Computed properties of ScPd2In2 (P-3m1)

The starting structure is a calculated one from the Alexandria database (agm005939938).

How was it computed?
Structure relaxed by r2SCAN in our DFT code. Relaxed separately: the hybrid HSE06 (our DFT code).

Computing times, on virtual CPUs of a shared AMD EPYC server
Method | k-points | One run
r2SCAN (our DFT code) | 9×9×7 | 33 s on 1 CPU
SCAN+rVV10 (VASP) | 9×9×7 | not given
revTPSS (VASP) | 9×9×7 | not given
HSE06 (our DFT code) | 7×7×6 | 38 s on 4 CPUs
One run is the wall time to compute the 5-atom cell from scratch, at fixed geometry with those k-points, plus any analysis of its bands, orbitals and charges, which differs between methods.

The plasma energy is the unscreened one, from the bands' slopes on the Fermi surface, which was sampled on a fine grid of its own, and not on the k-mesh. It is not the plasmon's energy, which is shifted by transitions between bands. Among metals that have been measured, Drude fits to optical data mostly come within 10% of such values for simple and noble metals. They are up to about 40% lower for transition metals and their compounds, and lower still for strongly correlated ones. The mean over directions is a root mean square. The resistivity is only the part that phonons cause in a perfect, ordered crystal, by the Boltzmann equation with harmonic phonons and no thermal expansion. In tests, half of 74 compounds measured 1.1 to 2 times r2SCAN's value, or 1.2 to 2.1 times PBEsol's, in part from their defects. A quarter measured more, carbides often several times as much, and a few about a third less than was computed. The mean over directions is the inverse of the mean conductivity, and is near a polycrystal's value. HSE06 tends to make a metal's bands too wide and its moments too large, so a GGA is often nearer to measurement.

Where are the atoms?
The crystal is trigonal (P-3m1). Its primitive cell in extended XYZ format, in Å:
5
Lattice="4.5787 0 0 -2.2893 3.9652 0 0 0 5.4809" pbc="T T T"
Sc 0 0 0
Pd 0 2.643 0.81
Pd 2.289 1.322 4.671
In 0 2.643 3.533
In 2.289 1.322 1.948

What is known of its stability?
At 0 K, r2SCAN finds no imaginary vibration in a supercell of 90 atoms.

What does the calculation predict?
Method | Formation energy (eV/atom) | Volume per atom (Å³) | Resistivity from phonons at 300 K (mean over directions), in μΩ cm | Drude plasma energy (mean over directions), in eV
r2SCAN | −0.751 | 19.90 | 9.8 | 4.74
HSE06 | −0.857 | 19.98 | n/a | n/a

It has no band gap in r2SCAN. It has none in HSE06 either.